Relaxed structures: MnFe2Al

One point defect at a time was put into MnFe2Al: Fe-on-Mn antisite; Fe vacancy; O interstitial. The perfect cell has 32 atoms. Its lattice was held, and the atoms relaxed.

A neutral Fe-on-Mn antisite in MnFe2Al (I4/mmm), 32-atom cell, spin-polarized, relaxed in PBEsol:
{"group": "I4/mmm", "cell": {"a": 7.919, "c": 11.174}, "sites": [["Al", "4d", 0, 0.5, 0.25], ["Al", "4e", 0, 0, 0.2491], ["Al", "8h", 0.25, 0.25, 0.5], ["Fe", "2b", 0, 0, 0.5], ["Fe", "16n", 0, 0.2491, 0.3743], ["Fe", "16n", 0, 0.2501, 0.1249], ["Mn", "2a", 0, 0, 0], ["Mn", "4c", 0, 0.5, 0], ["Mn", "8f", 0.25, 0.25, 0.25]]}

A neutral O interstitial in MnFe2Al (I4/mmm), 32-atom cell, spin-polarized, relaxed in PBEsol:
33
Lattice="-5.5868 5.5999 0 5.5868 5.5999 0 -5.5868 0 -5.5999" pbc="T T T"
Mn -5.59 2.801 -5.572
Mn -2.826 5.581 -5.572
Al -2.859 8.435 -5.556
Al -5.573 11.157 -5.572
Fe -7.026 7.027 -4.536
Fe -4.197 1.401 -4.214
Fe -6.999 4.189 -4.22
Fe -4.197 4.181 -4.158
Fe -1.425 4.174 -4.213
Fe -4.205 6.985 -4.212
Fe -1.415 6.99 -4.174
Fe -4.215 9.792 -4.194
Mn -2.823 2.801 -2.809
Al -0.012 2.8 -2.809
Mn -5.557 5.552 -2.809
Al -2.796 5.596 -2.809
Mn -0.03 5.599 -2.809
Al 2.754 5.574 -2.809
O -6.904 6.822 -2.809
Mn -2.804 8.386 -2.809
Al -0.028 8.38 -2.809
Fe -4.197 4.181 -1.46
Fe -1.425 4.174 -1.405
Fe 1.372 4.192 -1.424
Fe -4.205 6.985 -1.406
Fe -1.415 6.99 -1.444
Fe 1.39 7.001 -1.404
Fe -1.412 9.789 -1.397
Fe -1.439 1.427 -1.082
Al 2.728 2.835 -0.061
Mn -2.826 5.581 -0.046
Al 0.014 5.557 -0.046
Mn -0.003 8.401 -0.046
